Magnetic moments of Ca3FeO4F (I4/mcm)

The starting structure is that of Sr3GaO4F (I4/mcm), with Ga replaced by Fe, and Sr replaced by Ca.

VASP relaxed the atoms and the lattice in PBE+U, with PBE PAW potentials (O, F, Ca_pv, Fe_pv), a 520 eV cutoff, Gaussian smearing of 0.05 eV, U = 5.3 eV on Fe d and 5×5×5 k-points along the computed cell's own vectors. r2SCAN was run once at that geometry, with no U, from the same starting spins. The spins are collinear and spin–orbit coupling is left out, so no moment has an orbital part. An atom's moment is the part within a sphere round it, so the atoms' moments needn't add up to the cell's. In a test, such moments on V to Ni lay typically 0.2 to 0.4 μB from measured ordered moments. In a test, a search of spin orders like the one below ended with antiparallel spins for three in four known antiferromagnets, and with parallel ones for seven in eight ferromagnets.

Computing times, on virtual CPUs of a shared Intel Xeon server
Method | k-points | Work | Runs | Total CPU time
PBE+U (VASP) | 5×5×5 | 1 cell of 18 atoms, relaxed | 5 | 2.1 h
r2SCAN (VASP) | 5×5×5 | 1 cell of 18 atoms, fixed geometry | 1 | 98 min
A total includes any relaxation, mostly from another method's geometry, and further runs for band edges, spin states, other properties or references, whose cells and meshes can differ.

The PBE+U formation energy is against the pure elements, each relaxed by the same method but with no U on Fe. It includes the fitted corrections of Wang et al. (2021) that the Materials Project uses: −0.687 eV for each O, −0.462 eV for each F and −2.256 eV for each Fe. In a test on known compounds, such values lay typically 0.05 eV per atom from measured enthalpies, and over 0.18 in one case of ten. It doesn't show whether the crystal is stable against other compounds.

Property | Method and value
Net spin moment of the 18-atom cell | PBE+U gives 0.00 μB, r2SCAN gives 0.00 μB
Formation energy | PBE+U gives −2.967 eV/atom
Volume | PBE+U gives 12.97 Å³ per atom

In PBE+U the state given has antiparallel spins that cancel, and a gap at the computed k-points. Its spins started with sizes of 5 μB on Fe. The crystal was first relaxed from a start with parallel spins, and one other pattern of signs was then tried at that geometry. That lay 12 meV per atom of Fe below the first state, so it was relaxed in its turn and is the one given. The first had parallel spins, with a net moment of 10.00 μB for this cell. An order that wasn't tried may lie lower. The relaxation kept the symmetry of the atoms and their starting spins. Any distortions of under 0.02 Å were then averaged out.

The crystal is tetragonal (I4/mcm). Its 18-atom cell in extended XYZ format, in Å:
18
Lattice="-3.2261 3.2261 5.6067 3.2261 -3.2261 5.6067 3.2261 3.2261 -5.6067" pbc="T T T"
O 2.221 -1.005 7.174
O 2.221 -1.005 4.039
O 1.005 4.231 -1.568
O 2.221 1.005 -1.568
O 1.005 2.221 4.039
O 1.005 2.221 7.174
O 2.221 1.005 1.568
O 1.005 4.231 1.568
F 0 0 5.607
F 0 0 0
Ca -1.074 2.152 5.607
Ca 1.074 2.152 0
Ca 2.152 1.074 5.607
Ca 4.3 1.074 0
Ca 0 0 2.803
Ca 0 0 8.41
Fe 0 3.226 2.803
Fe 3.226 0 2.803

Spin moments in μB, in the same order of atoms:
PBE+U: 0.14 −0.14 −0.14 0.14 0.14 −0.14 −0.14 0.14 0.00 0.00 0.00 0.00 0.00 0.00 0.00 0.00 4.14 −4.14
r2SCAN: 0.19 −0.19 −0.19 0.19 0.19 −0.19 −0.19 0.19 0.00 0.00 0.00 0.00 0.00 0.00 0.00 0.00 3.92 −3.92